Relaxed structures: TiSi

Hydrostatic pressure was applied to TiSi. The atoms and the lattice relaxed at each pressure.

TiSi (Pnma), at 2 GPa, relaxed in PBE (VASP):
{"group": "Pnma", "cell": {"a": 6.494, "b": 3.634, "c": 4.986}, "sites": [["Si", "4c", 0.0441, 0.25, 0.6457], ["Ti", "4c", 0.176, 0.25, 0.1289]]}

TiSi (Pnma), at 4 GPa, relaxed in PBE (VASP):
{"group": "Pnma", "cell": {"a": 6.46, "b": 3.621, "c": 4.968}, "sites": [["Si", "4c", 0.0442, 0.25, 0.6458], ["Ti", "4c", 0.1758, 0.25, 0.1289]]}

TiSi (Pnma), at 6 GPa, relaxed in PBE (VASP):
{"group": "Pnma", "cell": {"a": 6.428, "b": 3.608, "c": 4.95}, "sites": [["Si", "4c", 0.0442, 0.25, 0.6458], ["Ti", "4c", 0.1757, 0.25, 0.1289]]}
